Relaxed structures: Ti2Rh

A uniaxial stress strained Ti2Rh along [001]. Positive strain is tensile. The atoms and the rest of the lattice relaxed, so that the only stress is the imposed one.

Ti2Rh (I4/mmm), relaxed in MS-PBEl (VASP):
{"group": "I4/mmm", "cell": {"a": 3.049, "c": 9.882}, "sites": [["Rh", "2a", 0, 0, 0], ["Ti", "4e", 0, 0, 0.3388]]}

Ti2Rh (I4/mmm), relaxed in HSE06 (our DFT code):
{"group": "I4/mmm", "cell": {"a": 3.026, "c": 9.866}, "sites": [["Rh", "2a", 0, 0, 0], ["Ti", "4e", 0, 0, 0.3382]]}

Ti2Rh (I4/mmm), -3% uniaxial strain along [001], relaxed in r2SCAN (our DFT code):
{"group": "I4/mmm", "cell": {"a": 3.076, "c": 9.516}, "sites": [["Rh", "2a", 0, 0, 0], ["Ti", "4e", 0, 0, 0.338]]}

Ti2Rh (I4/mmm), -3% uniaxial strain along [001], relaxed in PBEsol (our DFT code):
{"group": "I4/mmm", "cell": {"a": 3.06, "c": 9.401}, "sites": [["Rh", "2a", 0, 0, 0], ["Ti", "4e", 0, 0, 0.3376]]}

Ti2Rh (I4/mmm), -3% uniaxial strain along [001], relaxed in MS-PBEl (VASP):
{"group": "I4/mmm", "cell": {"a": 3.076, "c": 9.585}, "sites": [["Rh", "2a", 0, 0, 0], ["Ti", "4e", 0, 0, 0.338]]}

Ti2Rh (I4/mmm), -3% uniaxial strain along [001], relaxed in HSE06 (our DFT code):
{"group": "I4/mmm", "cell": {"a": 3.05, "c": 9.57}, "sites": [["Rh", "2a", 0, 0, 0], ["Ti", "4e", 0, 0, 0.3377]]}

Ti2Rh (I4/mmm), -1.5% uniaxial strain along [001], relaxed in r2SCAN (our DFT code):
{"group": "I4/mmm", "cell": {"a": 3.063, "c": 9.663}, "sites": [["Rh", "2a", 0, 0, 0], ["Ti", "4e", 0, 0, 0.3382]]}

Ti2Rh (I4/mmm), -1.5% uniaxial strain along [001], relaxed in PBEsol (our DFT code):
{"group": "I4/mmm", "cell": {"a": 3.046, "c": 9.546}, "sites": [["Rh", "2a", 0, 0, 0], ["Ti", "4e", 0, 0, 0.3377]]}

Ti2Rh (I4/mmm), -1.5% uniaxial strain along [001], relaxed in MS-PBEl (VASP):
{"group": "I4/mmm", "cell": {"a": 3.062, "c": 9.733}, "sites": [["Rh", "2a", 0, 0, 0], ["Ti", "4e", 0, 0, 0.3384]]}

Ti2Rh (I4/mmm), -1.5% uniaxial strain along [001], relaxed in HSE06 (our DFT code):
{"group": "I4/mmm", "cell": {"a": 3.038, "c": 9.718}, "sites": [["Rh", "2a", 0, 0, 0], ["Ti", "4e", 0, 0, 0.3379]]}

Ti2Rh (I4/mmm), +1.5% uniaxial strain along [001], relaxed in r2SCAN (our DFT code):
{"group": "I4/mmm", "cell": {"a": 3.036, "c": 9.957}, "sites": [["Rh", "2a", 0, 0, 0], ["Ti", "4e", 0, 0, 0.3387]]}

Ti2Rh (I4/mmm), +1.5% uniaxial strain along [001], relaxed in PBEsol (our DFT code):
{"group": "I4/mmm", "cell": {"a": 3.019, "c": 9.837}, "sites": [["Rh", "2a", 0, 0, 0], ["Ti", "4e", 0, 0, 0.3381]]}

Ti2Rh (I4/mmm), +1.5% uniaxial strain along [001], relaxed in MS-PBEl (VASP):
{"group": "I4/mmm", "cell": {"a": 3.036, "c": 10.029}, "sites": [["Rh", "2a", 0, 0, 0], ["Ti", "4e", 0, 0, 0.339]]}

Ti2Rh (I4/mmm), +1.5% uniaxial strain along [001], relaxed in HSE06 (our DFT code):
{"group": "I4/mmm", "cell": {"a": 3.014, "c": 10.014}, "sites": [["Rh", "2a", 0, 0, 0], ["Ti", "4e", 0, 0, 0.3386]]}

Ti2Rh (I4/mmm), +3% uniaxial strain along [001], relaxed in r2SCAN (our DFT code):
{"group": "I4/mmm", "cell": {"a": 3.023, "c": 10.105}, "sites": [["Rh", "2a", 0, 0, 0], ["Ti", "4e", 0, 0, 0.339]]}

Ti2Rh (I4/mmm), +3% uniaxial strain along [001], relaxed in PBEsol (our DFT code):
{"group": "I4/mmm", "cell": {"a": 3.005, "c": 9.982}, "sites": [["Rh", "2a", 0, 0, 0], ["Ti", "4e", 0, 0, 0.3384]]}

Ti2Rh (I4/mmm), +3% uniaxial strain along [001], relaxed in MS-PBEl (VASP):
{"group": "I4/mmm", "cell": {"a": 3.022, "c": 10.178}, "sites": [["Rh", "2a", 0, 0, 0], ["Ti", "4e", 0, 0, 0.3391]]}

Ti2Rh (I4/mmm), +3% uniaxial strain along [001], relaxed in HSE06 (our DFT code):
{"group": "I4/mmm", "cell": {"a": 3.003, "c": 10.162}, "sites": [["Rh", "2a", 0, 0, 0], ["Ti", "4e", 0, 0, 0.339]]}

Ti2Rh (I4/mmm), +3% uniaxial strain along [001], other dimensions held, relaxed in r2SCAN (our DFT code):
{"group": "I4/mmm", "cell": {"a": 3.049, "c": 10.105}, "sites": [["Rh", "2a", 0, 0, 0], ["Ti", "4e", 0, 0, 0.3392]]}

Ti2Rh (I4/mmm), +3% uniaxial strain along [001], other dimensions held, relaxed in PBEsol (our DFT code):
{"group": "I4/mmm", "cell": {"a": 3.032, "c": 9.982}, "sites": [["Rh", "2a", 0, 0, 0], ["Ti", "4e", 0, 0, 0.3387]]}

Ti2Rh (I4/mmm), +3% uniaxial strain along [001], other dimensions held, relaxed in MS-PBEl (VASP):
{"group": "I4/mmm", "cell": {"a": 3.049, "c": 10.178}, "sites": [["Rh", "2a", 0, 0, 0], ["Ti", "4e", 0, 0, 0.3393]]}

Ti2Rh (I4/mmm), +3% uniaxial strain along [001], other dimensions held, relaxed in HSE06 (our DFT code):
{"group": "I4/mmm", "cell": {"a": 3.026, "c": 10.162}, "sites": [["Rh", "2a", 0, 0, 0], ["Ti", "4e", 0, 0, 0.3391]]}
